Orthorhombic HfMoO6 from first principles

HfMoO6 was derived from ZrMoO6 (Pmm2; itself made from NbO3 by substitution) by replacing Zr by Hf.

Method
We optimised the atoms and lattice with plane-wave PBEsol in VASP, keeping the symmetry. For comparison we relaxed it with the machine-learned potential PET-OMat-S.

Computing times, on virtual CPUs of a shared server
Method | k-points | One run
PBEsol (VASP) | 9×5×8 | 3.5 min on 1 CPU
r2SCAN (VASP) | 9×5×8 | 4.7 min on 2 CPUs
PET-OMat-S | n/a | 1.3 s on 1 CPU
One run is the wall time to compute the 8-atom cell from scratch, at fixed geometry with those k-points, plus any analysis of its bands, orbitals and charges, which differs between methods.

A machine-learned potential finds that this structure, once disturbed, distorts and gains at least 9 meV per atom. The density of states is a broadened average over interpolated bands, and can be 20% or more from the value at the Fermi level itself.

Structure
The crystal is orthorhombic, Pmm2 (No. 25), with a = 3.887 Å, b = 7.740 Å, c = 4.070 Å. Its sites are O 2g (0, 0.267, 0.006), 1a (0, 0, 0.455), 1c (1/2, 0, 0.876), 1b (0, 1/2, 0.531), 1d (1/2, 1/2, 0.053); Hf 1a (0, 0, 0.958); Mo 1b (0, 1/2, 0.106).

Properties
Method | Formation energy (eV/atom) | Volume per atom (Å³) | Density of states at E_F (states/eV per atom)
PBEsol | −1.995 | 15.31 | 0.95
PET-OMat-S | n/a | 15.94 | n/a

It has no band gap in PBEsol, and the states at the Fermi level are mainly O p.

Stability
At 0 K, PET-OMat-S finds it unstable, with imaginary vibration at the zone centre (down to 117i cm⁻¹).